Relaxed structures: C48H20Cl4

Hydrostatic pressure was applied to C48H20Cl4. The atoms and the lattice relaxed at each pressure.

C48H20Cl4 (P-1), relaxed in r2SCAN+D3(BJ) (our DFT code) (doubtful: two programs disagree under rVV10):
{"group": "P-1", "cell": {"a": 3.977, "b": 14.008, "c": 14.701, "alpha": 66.56, "beta": 86.19, "gamma": 83.64}, "sites": [["C", "2i", 0.0573, 0.2384, 0.271], ["C", "2i", 0.0583, 0.1549, 0.3633], ["C", "2i", 0.1004, 0.8285, 0.5576], ["C", "2i", 0.1025, 0.6655, 0.7414], ["C", "2i", 0.1942, 0.6905, 0.0594], ["C", "2i", 0.2598, 0.7151, 0.1377], ["C", "2i", 0.266, 0.731, 0.5663], ["C", "2i", 0.2705, 0.6475, 0.6616], ["C", "2i", 0.2711, 0.5882, 0.0661], ["C", "2i", 0.3269, 0.0573, 0.7943], ["C", "2i", 0.3428, 0.035, 0.7097], ["C", "2i", 0.3969, 0.7106, 0.4815], ["C", "2i", 0.3985, 0.1528, 0.7896], ["C", "2i", 0.4053, 0.5126, 0.1516], ["C", "2i", 0.4053, 0.6401, 0.2255], ["C", "2i", 0.4184, 0.545, 0.6727], ["C", "2i", 0.4412, 0.1101, 0.6212], ["C", "2i", 0.446, 0.6063, 0.4907], ["C", "2i", 0.4601, 0.6649, 0.3091], ["C", "2i", 0.4616, 0.5229, 0.5872], ["C", "2i", 0.4748, 0.5351, 0.2336], ["C", "2i", 0.4755, 0.7914, 0.3874], ["C", "2i", 0.4817, 0.5834, 0.4036], ["C", "2i", 0.4978, 0.231, 0.6993], ["Cl", "2i", 0.1972, 0.9651, 0.9064], ["Cl", "2i", 0.2737, 0.2224, 0.1709], ["H", "2i", 0.0758, 0.7493, 0.994], ["H", "2i", 0.0801, 0.8911, 0.4852], ["H", "2i", 0.0826, 0.6017, 0.8123], ["H", "2i", 0.184, 0.793, 0.1334], ["H", "2i", 0.193, 0.0803, 0.3726], ["H", "2i", 0.2143, 0.5674, 0.0056], ["H", "2i", 0.2711, 0.9611, 0.7141], ["H", "2i", 0.3622, 0.1688, 0.8556], ["H", "2i", 0.4376, 0.0947, 0.555], ["H", "2i", 0.4413, 0.433, 0.1574]]}

C48H20Cl4 (P-1), at 4 GPa, relaxed in r2SCAN+D3(BJ) (our DFT code) (doubtful: two programs disagree under rVV10):
{"group": "P-1", "cell": {"a": 3.551, "b": 13.522, "c": 14.355, "alpha": 113.44, "beta": 96.73, "gamma": 92.27}, "sites": [["C", "2i", 0.0349, 0.9054, 0.6411], ["C", "2i", 0.0412, 0.9854, 0.7367], ["C", "2i", 0.0502, 0.6559, 0.3374], ["C", "2i", 0.0597, 0.6094, 0.512], ["C", "2i", 0.0607, 0.474, 0.5882], ["C", "2i", 0.1077, 0.4488, 0.6747], ["C", "2i", 0.113, 0.7174, 0.5249], ["C", "2i", 0.126, 0.5836, 0.5997], ["C", "2i", 0.1347, 0.801, 0.6258], ["C", "2i", 0.1401, 0.6765, 0.2541], ["C", "2i", 0.1537, 0.7396, 0.4369], ["C", "2i", 0.1596, 0.9631, 0.8215], ["C", "2i", 0.2073, 0.321, 0.0575], ["C", "2i", 0.2265, 0.7766, 0.7126], ["C", "2i", 0.2434, 0.8614, 0.8109], ["C", "2i", 0.2606, 0.6654, 0.6967], ["C", "2i", 0.3103, 0.528, 0.7696], ["C", "2i", 0.3252, 0.4215, 0.0605], ["C", "2i", 0.3262, 0.7723, 0.2667], ["C", "2i", 0.3313, 0.8387, 0.446], ["C", "2i", 0.3411, 0.2946, 0.1371], ["C", "2i", 0.4065, 0.6342, 0.7773], ["C", "2i", 0.421, 0.8565, 0.3632], ["C", "2i", 0.4448, 0.505, 0.8546], ["Cl", "2i", 0.1881, 0.0662, 0.9416], ["Cl", "2i", 0.4593, 0.7836, 0.1595], ["H", "2i", 0.0045, 0.2657, 0.9949], ["H", "2i", 0.0459, 0.9362, 0.253], ["H", "2i", 0.0625, 0.0778, 0.4244], ["H", "2i", 0.0893, 0.6141, 0.1783], ["H", "2i", 0.2214, 0.444, 0.9985], ["H", "2i", 0.235, 0.2191, 0.1373], ["H", "2i", 0.305, 0.8475, 0.8796], ["H", "2i", 0.3879, 0.4255, 0.8519], ["H", "2i", 0.4208, 0.901, 0.5212], ["H", "2i", 0.4241, 0.0691, 0.6276]]}

C48H20Cl4 (P-1), at 4 GPa, relaxed in rVV10 (Quantum ESPRESSO) (doubtful: two programs disagree under rVV10):
{"group": "P-1", "cell": {"a": 3.541, "b": 13.583, "c": 14.399, "alpha": 113.45, "beta": 96.64, "gamma": 92.22}, "sites": [["C", "2i", 0.0324, 0.9059, 0.6422], ["C", "2i", 0.0386, 0.9858, 0.7382], ["C", "2i", 0.0507, 0.6568, 0.3374], ["C", "2i", 0.0602, 0.6096, 0.5122], ["C", "2i", 0.0614, 0.4737, 0.5883], ["C", "2i", 0.1088, 0.4482, 0.675], ["C", "2i", 0.1133, 0.7179, 0.5253], ["C", "2i", 0.1274, 0.5835, 0.6], ["C", "2i", 0.1341, 0.8014, 0.6265], ["C", "2i", 0.1408, 0.6779, 0.254], ["C", "2i", 0.1546, 0.7405, 0.4373], ["C", "2i", 0.1596, 0.9634, 0.8231], ["C", "2i", 0.203, 0.321, 0.0561], ["C", "2i", 0.2278, 0.7767, 0.7135], ["C", "2i", 0.245, 0.8615, 0.8121], ["C", "2i", 0.2632, 0.6653, 0.6973], ["C", "2i", 0.3127, 0.5275, 0.7702], ["C", "2i", 0.3226, 0.4215, 0.059], ["C", "2i", 0.3284, 0.7739, 0.2668], ["C", "2i", 0.332, 0.84, 0.4465], ["C", "2i", 0.3366, 0.2948, 0.1362], ["C", "2i", 0.41, 0.6339, 0.7779], ["C", "2i", 0.4232, 0.8581, 0.3637], ["C", "2i", 0.446, 0.5048, 0.8558], ["Cl", "2i", 0.1914, 0.0672, 0.9439], ["Cl", "2i", 0.4629, 0.7853, 0.1588], ["H", "2i", 0.0018, 0.7346, 0.007], ["H", "2i", 0.0497, 0.9354, 0.2514], ["H", "2i", 0.0661, 0.0766, 0.4234], ["H", "2i", 0.0894, 0.6156, 0.1775], ["H", "2i", 0.2191, 0.4442, 0.9965], ["H", "2i", 0.2285, 0.219, 0.1362], ["H", "2i", 0.3086, 0.8475, 0.8812], ["H", "2i", 0.3869, 0.4251, 0.8538], ["H", "2i", 0.4205, 0.0669, 0.6267], ["H", "2i", 0.4221, 0.9027, 0.5223]]}
